Cubic Sn3SiC4 from first principles

Sn3SiC4 was modelled from SiC (F-43m) by replacing 75% of the Si by Sn in an ordered pattern.

Structure relaxed by LDA in our DFT code. Also run on that structure: G0W0@PBE (VASP). Relaxed separately: the machine-learned potential SevenNet-l3i5.

Computing times, on virtual CPUs of a shared Intel Xeon (Granite Rapids) server
Method | k-points | One run
LDA (our DFT code) | 6×6×6 | 24 s on 1 CPU
LAK (VASP) | 6×6×6 | not given
HSE06@PBE (GPAW) | 3×3×3 | not given
G0W0@PBE (VASP) | 3×3×3 | not given
SevenNet-l3i5 | n/a | under 1 s on 1 CPU
One run is the wall time to compute the 8-atom cell from scratch, at fixed geometry with those k-points, plus any analysis of its bands, orbitals and charges, which differs between methods.

The G0W0@PBE k-mesh misses a band edge, which was reached by a step of 0.29 eV along the LDA bands. The formation energy's elemental references include diamond-cubic C.

Band gap (eV): LDA gives 1.71, G0W0@PBE gives 2.23
Formation energy (eV/atom): LDA gives 0.577, SevenNet-l3i5 gives 0.571
Volume per atom (Å³): LDA gives 14.02, SevenNet-l3i5 gives 14.71
Mean static permittivity: LDA gives 12.8
Bulk modulus (GPa): LDA gives 163, SevenNet-l3i5 gives 133

In LDA the gap is indirect; the valence edge is mainly C p; the conduction edge is mainly Sn p and C s.

At 0 K, LDA finds no imaginary vibration at the zone centre. In LDA it is unstable against its elements.

The crystal is cubic (P-43m). Its primitive cell in extended XYZ format, in Å:
8
Lattice="0 -4.8221 0 0 0 4.8221 -4.8221 0 0" pbc="T T T"
C -0.1 -4.722 0.1
C -2.311 -4.722 2.311
C -2.311 -2.511 0.1
C -0.1 -2.511 2.311
Sn -1.206 -1.206 3.617
Sn -3.617 -1.206 1.206
Sn -3.617 -3.617 3.617
Si -1.206 -3.617 1.206